Mg2HgZnS4 (P3m1)

The starting structure is that of ZnS (P6_3mc), with 1/2 of the Zn replaced by Mg and 1/4 of the Zn replaced by Hg in one ordered arrangement.

We optimised the atoms and lattice with plane-wave r2SCAN in our DFT code, keeping the symmetry. We then ran the hybrid HSE06 (VASP) on the result.

Computing times, on virtual CPUs of a shared AMD EPYC server
Method | k-points | One run
r2SCAN (our DFT code) | 7×7×2 | 30 s on 1 CPU
TPSS (VASP) | 7×7×2 | not given
rMGGAC (VASP) | 7×7×2 | not given
HSE06 (VASP) | 4×4×1 | not given
DD-PBE0 (VASP) | 4×4×1 | not given
One run is the wall time to compute the 8-atom cell from scratch, at fixed geometry with those k-points, plus any analysis of its bands, orbitals and charges, which differs between methods. One run of DD-PBE0 (VASP) leaves out the run for its permittivity.

Spin-orbit coupling is left out of the properties listed below, though the crystal holds Hg. The formation energy's elemental references include the S8 molecule. For the thermal conductivity, force constants were fitted to randomly displaced supercells, with k-meshes of their own, for the phonons' Boltzmann equation with three-phonon, four-phonon and isotope scattering. The crystal is perfect, ordered and at its 0 K volume, and conduction and scattering by electrons are left out. With r2SCAN or PBEsol, half of about 90 measured crystals came within a fifth and nine in ten within a factor of 2, not counting the softest and most anharmonic, for which no value is given. Heat that tunnels between modes is added, by Wigner's formula. A random alloy can conduct several times less than an ordered one, and tens of times less if its masses differ widely. A learned potential lacks long-range dipole forces, and is typically 10 to 25% from DFT.

The crystal is trigonal (P3m1). Its primitive cell in fractional coordinates:
a, b, c = 3.995, 3.995, 13.12 Å; α, β, γ = 90°, 90°, 120°
Mg 0.6667 0.3333 0.245
Mg 0.3333 0.6667 0.4932
S 0 0 0.953
S 0.6667 0.3333 0.4313
S 0.3333 0.6667 0.6793
S 0.3333 0.6667 0.1834
Zn 0.3333 0.6667 0.0052
Hg 0 0 0.7596

Method | Band gap (eV) | Formation energy (eV/atom) | Volume per atom (Å³) | Mean lattice thermal conductivity at 300 K (W/(m K))
r2SCAN | 1.57 | −1.119 | 22.67 | 3.69
HSE06 | 2.17 | n/a | n/a | n/a

In r2SCAN the gap is direct; the valence edge is mainly S p; the conduction edge is mainly Hg s and S s.

At 0 K, r2SCAN finds no imaginary vibration at the zone centre.